Relaxed structures: Ba2TiO4

One point defect at a time was put into Ba2TiO4: O vacancy (next to 2 Ti); Ti vacancy; Ba interstitial. The perfect cell has 35 atoms. Its lattice was held, and the atoms relaxed.

A neutral O vacancy (next to 2 Ti) in Ba2TiO4 (I4/mmm), 35-atom cell, spin-polarized, relaxed in PBEsol (VASP):
{"group": "C2/m", "cell": {"a": 12.635, "b": 13.295, "c": 8.934, "beta": 135.0}, "sites": [["Ba", "4g", 0, 0.355, 0], ["Ba", "8j", 0.0976, 0.1448, 0.7966], ["Ba", "8j", 0.2014, 0.3554, 0.6015], ["O", "2c", 0, 0, 0.5], ["O", "4g", 0, 0.1497, 0], ["O", "4i", 0.0975, 0, 0.2976], ["O", "4i", 0.099, 0.5, 0.3038], ["O", "4i", 0.1995, 0.5, 0.1012], ["O", "4i", 0.2034, 0, 0.1044], ["O", "8j", 0.0953, 0.3535, 0.7863], ["O", "8j", 0.2006, 0.1491, 0.6017], ["Ti", "2a", 0, 0, 0], ["Ti", "4i", 0.107, 0.5, 0.8213], ["Ti", "4i", 0.1971, 0, 0.5924]]}

A neutral Ti vacancy in Ba2TiO4 (I4/mmm), 35-atom cell, spin-polarized, relaxed in PBEsol (VASP):
{"group": "I4/m", "cell": {"a": 8.934, "c": 13.295}, "sites": [["Ba", "4e", 0, 0, 0.3614], ["Ba", "16i", 0.0964, 0.7098, 0.1415], ["O", "4c", 0, 0.5, 0], ["O", "4e", 0, 0, 0.1804], ["O", "8h", 0.1035, 0.1966, 0.5], ["O", "8h", 0.1077, 0.2155, 0], ["O", "16i", 0.0928, 0.7, 0.3504], ["Ti", "8h", 0.1003, 0.6971, 0.5]]}

A neutral Ba interstitial in Ba2TiO4 (I4/mmm), 35-atom cell, relaxed in PBEsol (VASP):
{"group": "I-4", "cell": {"a": 8.934, "c": 13.295}, "sites": [["Ba", "2b", 0, 0, 0.5], ["Ba", "4f", 0, 0.5, 0.1094], ["Ba", "8g", 0.1064, 0.197, 0.8932], ["Ba", "8g", 0.1342, 0.2459, 0.6172], ["O", "4e", 0, 0, 0.2814], ["O", "4f", 0, 0.5, 0.6006], ["O", "8g", 0.0857, 0.7075, 0.743], ["O", "8g", 0.0876, 0.1832, 0.1087], ["O", "8g", 0.1035, 0.6994, 0.2523], ["O", "8g", 0.1061, 0.2208, 0.4086], ["Ti", "2d", 0, 0.5, 0.75], ["Ti", "8g", 0.0897, 0.1947, 0.2605]]}
